Relaxed structures: Ni3Sn2Sb2

Biaxial strain was applied to Ni3Sn2Sb2 in the (100) plane. Positive strain is tensile. Indices refer to the conventional cell of the ordered crystal (C2/m). The atoms and the rest of the lattice relaxed, so that the only stress is the imposed one.

Ni3Sn2Sb2 (C2/m), -2% biaxial strain in the (100) plane, relaxed in PBEsol (VASP):
{"group": "C2/m", "cell": {"a": 12.28, "b": 3.938, "c": 5.203, "beta": 103.79}, "sites": [["Ni", "2a", 0, 0, 0], ["Ni", "4i", 0.2168, 0, 0.3395], ["Sb", "4i", 0.0734, 0.5, 0.3112], ["Sn", "4i", 0.1717, 0, 0.8175]]}

Ni3Sn2Sb2 (C2/m), -1% biaxial strain in the (100) plane, relaxed in PBEsol (VASP):
{"group": "C2/m", "cell": {"a": 12.183, "b": 3.978, "c": 5.256, "beta": 104.63}, "sites": [["Ni", "2a", 0, 0, 0], ["Ni", "4i", 0.2175, 0, 0.339], ["Sb", "4i", 0.0733, 0.5, 0.3115], ["Sn", "4i", 0.1719, 0, 0.8168]]}

Ni3Sn2Sb2 (C2/m), +1% biaxial strain in the (100) plane, relaxed in PBEsol (VASP):
{"group": "C2/m", "cell": {"a": 12.015, "b": 4.059, "c": 5.363, "beta": 106.16}, "sites": [["Ni", "2a", 0, 0, 0], ["Ni", "4i", 0.2186, 0, 0.3376], ["Sb", "4i", 0.0732, 0.5, 0.3117], ["Sn", "4i", 0.1724, 0, 0.8157]]}

Ni3Sn2Sb2 (C2/m), +2% biaxial strain in the (100) plane, relaxed in PBEsol (VASP):
{"group": "C2/m", "cell": {"a": 11.941, "b": 4.099, "c": 5.416, "beta": 106.91}, "sites": [["Ni", "2a", 0, 0, 0], ["Ni", "4i", 0.2191, 0, 0.3363], ["Sb", "4i", 0.0731, 0.5, 0.3116], ["Sn", "4i", 0.1725, 0, 0.8151]]}

Ni3Sn2Sb2 (C2/m), +2% biaxial strain in the (100) plane, other dimensions held, relaxed in PBEsol (VASP):
{"group": "C2/m", "cell": {"a": 12.112, "b": 4.099, "c": 5.416, "beta": 105.71}, "sites": [["Ni", "2a", 0, 0, 0], ["Ni", "4i", 0.219, 0, 0.3383], ["Sb", "4i", 0.074, 0.5, 0.3112], ["Sn", "4i", 0.1727, 0, 0.8166]]}
